Relaxed structures: Ga2AlInO6

Hydrostatic pressure was applied to Ga2AlInO6. The atoms and the lattice relaxed at each pressure.

Ga2AlInO6 (R3), at 2 GPa, relaxed in PBEsol (VASP):
{"group": "R3", "cell": {"a": 5.055, "c": 13.53}, "sites": [["Al", "3a", 0, 0, 0.9018], ["Ga", "3a", 0, 0, 0.3929], ["Ga", "3a", 0, 0, 0.6041], ["In", "3a", 0, 0, 0.1174], ["O", "9b", 0.0111, 0.7005, 0.9937], ["O", "9b", 0.0159, 0.3958, 0.1675]]}

Ga2AlInO6 (R3), at 4 GPa, relaxed in PBEsol (VASP):
{"group": "R3", "cell": {"a": 5.042, "c": 13.472}, "sites": [["Al", "3a", 0, 0, 0.9019], ["Ga", "3a", 0, 0, 0.393], ["Ga", "3a", 0, 0, 0.6044], ["In", "3a", 0, 0, 0.1178], ["O", "9b", 0.0113, 0.7006, 0.9936], ["O", "9b", 0.0158, 0.3962, 0.1673]]}

Ga2AlInO6 (R3), at 6 GPa, relaxed in PBEsol (VASP):
{"group": "R3", "cell": {"a": 5.03, "c": 13.417}, "sites": [["Al", "3a", 0, 0, 0.0981], ["Ga", "3a", 0, 0, 0.3954], ["Ga", "3a", 0, 0, 0.6069], ["In", "3a", 0, 0, 0.8818], ["O", "9b", 0.0341, 0.6782, 0.6731], ["O", "9b", 0.0632, 0.3489, 0.1662]]}
